Relaxed structures: In5P3As2

The amount of Zn in In5P3As2 was varied, by putting it in place of one In atom (next to 3 As and 1 P) in cells of 20 and 10 atoms. In each cell the atoms and the lattice relaxed.

Zn substituting for In (next to 3 As and 1 P) in In5P3As2 (Imm2), 10% Zn, relaxed in PBE (GPAW):
20
Lattice="-4.2443 0.0047 -5.9581 -4.2332 -0.0002 5.9503 -2.1278 10.6104 -2.9834" pbc="T T T"
In -6.371 10.608 -8.905
In -4.271 8.493 -5.922
As -6.366 4.366 -4.394
P -6.37 8.431 -4.423
Zn -6.361 6.478 -3.073
In -6.358 2.121 -2.976
In -2.126 6.435 -2.98
In -6.364 10.558 -2.973
In -2.122 2.056 -2.944
As -8.363 6.389 -1.582
As -4.368 6.39 -1.574
P -4.245 2.063 -1.478
P -8.484 10.586 -1.487
P -4.25 10.609 -1.478
In -8.509 4.227 -0.067
In -4.206 4.219 -0.064
In -4.219 8.505 0.031
As -6.361 4.227 1.486
P -6.364 8.531 1.478
P -4.234 2.078 4.47

Zn substituting for In (next to 3 As and 1 P) in In5P3As2 (Imm2), 20% Zn, relaxed in PBE (GPAW):
10
Lattice="-4.1797 0 0 0 0.0056 -5.9389 2.0899 -10.5398 -2.9595" pbc="T T T"
As 0 -6.196 -7.328
Zn 0 -4.103 -5.984
In 0 -8.444 -5.919
In 0 -0.055 -5.922
As -2.09 -4.197 -4.608
P -2.09 -8.483 -4.416
P -2.09 -0.018 -4.423
In -2.09 -6.316 -3.028
In -2.09 -2.132 -2.93
P 0 -2.182 -1.429
